Tetragonal Ba4MgZn3Ge4 from first principles

Ba4MgZn3Ge4 was built from BaMgGe (P4/nmm) by replacing 75% of the Mg by Zn in an ordered pattern.

We optimised the atoms and lattice with plane-wave r2SCAN, keeping the symmetry. For comparison we relaxed it with PBEsol and the machine-learned potential SevenNet-l3i5.

Computing times, on virtual CPUs of a shared AMD EPYC server
Method | k-points | One run
r2SCAN | 5×5×5 | 96 s on 1 CPU
PBEsol | 5×5×5 | 64 s on 1 CPU
r2SCAN+SOC | 5×5×5 | 7.7 min on 12 CPUs
HSE06 | 5×5×5 | 82 s on 8 CPUs
SevenNet-l3i5 | n/a | under 1 s on 1 CPU
One run is the wall time to compute the 12-atom cell from scratch, at fixed geometry with those k-points, plus any analysis of its bands, orbitals and charges, which differs between methods.

The density of states is a broadened average over interpolated bands, and can be 20% or more from the value at the Fermi level itself.

The crystal is tetragonal (I-42m). Its primitive cell in fractional coordinates:
a, b, c = 6.466, 6.466, 8.981 Å; α, β, γ = 111.1°, 111.1°, 90°
Zn 0 0 0
Zn 0.5 0.5 0
Zn 0.5 0 0
Mg 0 0.5 0
Ge 0.1574 0.1489 0.8063
Ge 0.6489 0.6574 0.8063
Ge 0.3511 0.8511 0.1937
Ge 0.8426 0.3426 0.1937
Ba 0.9061 0.9151 0.3212
Ba 0.4151 0.4061 0.3212
Ba 0.5849 0.0849 0.6788
Ba 0.0939 0.5939 0.6788

Property | Method and value
Formation energy (eV/atom) | r2SCAN gives −0.558, PBEsol gives −0.516, SevenNet-l3i5 gives −0.489
Volume per atom (Å³) | r2SCAN gives 26.93, PBEsol gives 25.88, SevenNet-l3i5 gives 28.20
Bulk modulus (GPa) | PBEsol gives 36, SevenNet-l3i5 gives 26
Density of states within 0.4 eV of E_F (states/eV per atom) | r2SCAN gives 0.15, PBEsol gives 0.21
Shear modulus (GPa) | PBEsol gives 25, SevenNet-l3i5 gives 14
Debye temperature from elasticity (K) | PBEsol gives 233, SevenNet-l3i5 gives 180

It has no band gap in r2SCAN, and the states at the Fermi level are mainly Ge p and Ba d. It has none in HSE06 either.

At 0 K, r2SCAN finds no imaginary vibration at the zone centre. Its r2SCAN energy of mixing from BaMgGe and BaZnGe in the P4/nmm structure is +8 meV/atom.